Relaxed structures: HfZrTi2S8

One point defect at a time was put into HfZrTi2S8: Ti vacancy (site 2 of 2); Zr-on-Ti antisite (site 2 of 2); H interstitial. The perfect cell has 36 atoms. Its lattice was held, and the atoms relaxed.

A neutral Ti vacancy (site 2 of 2) in HfZrTi2S8 (P3m1), 36-atom cell, relaxed in PBE+D3(BJ) (GPAW):
35
Lattice="5.2551 3.034 0 0 -6.0681 0 0 0 -22.4522" pbc="T T T"
Ti 1.589 -2.947 -22.38
Ti 3.343 0.095 -22.406
Ti 5.083 -2.944 -22.332
S 3.354 -3.945 -20.991
S 1.608 -0.895 -21.016
S 5.113 -0.887 -20.989
S 3.116 -1.643 -18.541
S 4.929 1.233 -17.926
S 1.129 -5.01 -17.71
Ti 2.047 -2.923 -16.968
Ti 3.188 -0.104 -16.886
S 4.106 1.984 -16.146
S 0.303 -4.257 -15.933
S 2.112 -1.38 -15.318
S 0.152 -2.138 -12.841
S 3.66 -2.133 -12.825
S 1.909 0.909 -12.839
Zr 1.907 -3.144 -11.307
Zr 0.16 -0.109 -11.326
Zr 3.657 -0.108 -11.311
S 0.152 -4.156 -9.799
S 1.9 -1.116 -9.799
S 3.66 1.916 -9.8
S 0.008 -2.025 -7.043
S 3.511 -2.025 -7.043
S 1.76 1.009 -7.043
Hf 1.757 -3.035 -5.539
Hf 0.005 -0.001 -5.54
Hf 3.509 -0.001 -5.539
S 0.003 -4.045 -4.036
S 1.755 -1.011 -4.036
S 3.507 2.024 -4.036
S 1.604 -4.946 -1.288
S 3.372 -1.919 -1.287
S 5.117 1.127 -1.288

A neutral Zr-on-Ti antisite (site 2 of 2) in HfZrTi2S8 (P3m1), 36-atom cell, relaxed in PBE+D3(BJ) (GPAW):
{"group": "P31m", "cell": {"a": 6.068, "c": 22.452}, "sites": [["Hf", "1a", 0, 0, 0.2464], ["Hf", "2b", "1/3", "2/3", 0.2464], ["S", "3c", 0, 0.3332, 0.5703], ["S", "3c", 0, 0.3333, 0.0581], ["S", "3c", 0, 0.3333, 0.3134], ["S", "3c", 0, 0.3469, 0.8168], ["S", "3c", 0, 0.653, 0.6906], ["S", "3c", 0, 0.6666, 0.4352], ["S", "3c", 0, 0.6667, 0.9361], ["S", "3c", 0, 0.6667, 0.1795], ["Ti", "1a", 0, 0, 0.9971], ["Ti", "2b", "1/3", "2/3", 0.7537], ["Ti", "2b", "1/3", "2/3", 0.9972], ["Zr", "1a", 0, 0, 0.5028], ["Zr", "1a", 0, 0, 0.7535], ["Zr", "2b", "1/3", "2/3", 0.5028]]}

A neutral H interstitial in HfZrTi2S8 (P3m1), 36-atom cell, spin-polarized, relaxed in PBE+D3(BJ) (GPAW):
{"group": "P31m", "cell": {"a": 6.068, "c": 22.452}, "sites": [["H", "1a", 0, 0, 0.1144], ["Hf", "3c", 0, 0.6668, 0.253], ["S", "1a", 0, 0, 0.0538], ["S", "1a", 0, 0, 0.3196], ["S", "1a", 0, 0, 0.5762], ["S", "1a", 0, 0, 0.8174], ["S", "2b", "1/3", "2/3", 0.06], ["S", "2b", "1/3", "2/3", 0.3196], ["S", "2b", "1/3", "2/3", 0.5762], ["S", "2b", "1/3", "2/3", 0.8176], ["S", "3c", 0, 0.3217, 0.9365], ["S", "3c", 0, 0.3333, 0.441], ["S", "3c", 0, 0.3333, 0.6955], ["S", "3c", 0, 0.3344, 0.1855], ["Ti", "3c", 0, 0.6373, 0.9961], ["Ti", "3c", 0, 0.6665, 0.7563], ["Zr", "3c", 0, 0.6667, 0.5087]]}
